Relaxed structures: MoTe2

One point defect at a time was put into MoTe2: Te vacancy; Mo-on-Te antisite; Mo interstitial. The perfect cell has 24 atoms. Its lattice was held, and the atoms relaxed.

A neutral Mo-on-Te antisite in MoTe2 (P63/mmc), 24-atom cell, relaxed in rev-vdW-DF2 (VASP):
{"group": "P3m1", "cell": {"a": 7.068, "c": 14.065}, "sites": [["Mo", "1a", 0, 0, 0.2502], ["Mo", "1a", 0, 0, 0.6341], ["Mo", "1c", "2/3", "1/3", 0.7449], ["Mo", "3d", 0.1556, 0.3113, 0.7437], ["Mo", "3d", 0.5007, 0.0014, 0.2528], ["Te", "1a", 0, 0, 0.8872], ["Te", "1c", "2/3", "1/3", 0.1228], ["Te", "1c", "2/3", "1/3", 0.3821], ["Te", "3d", 0.0008, 0.5004, 0.617], ["Te", "3d", 0.1649, 0.3299, 0.3809], ["Te", "3d", 0.1678, 0.3356, 0.1227], ["Te", "3d", 0.5008, 0.0017, 0.8759]]}

A neutral Mo interstitial in MoTe2 (P63/mmc), 24-atom cell, relaxed in rev-vdW-DF2 (VASP):
{"group": "Amm2", "cell": {"a": 14.065, "b": 7.068, "c": 12.242}, "sites": [["Mo", "2a", 0, 0, 0.1694], ["Mo", "2a", 0, 0, 0.6719], ["Mo", "2b", 0.5, 0, 0.8891], ["Mo", "4d", 0, 0.2497, 0.4218], ["Mo", "4e", 0.5, 0.1936, 0.2772], ["Mo", "4e", 0.5, 0.2237, 0.5668], ["Te", "4c", 0.1278, 0, 0.3362], ["Te", "4c", 0.1286, 0, 0.8387], ["Te", "4c", 0.3706, 0, 0.1501], ["Te", "4c", 0.3794, 0, 0.6891], ["Te", "8f", 0.1292, 0.2485, 0.5883], ["Te", "8f", 0.3552, 0.2359, 0.4225]]}
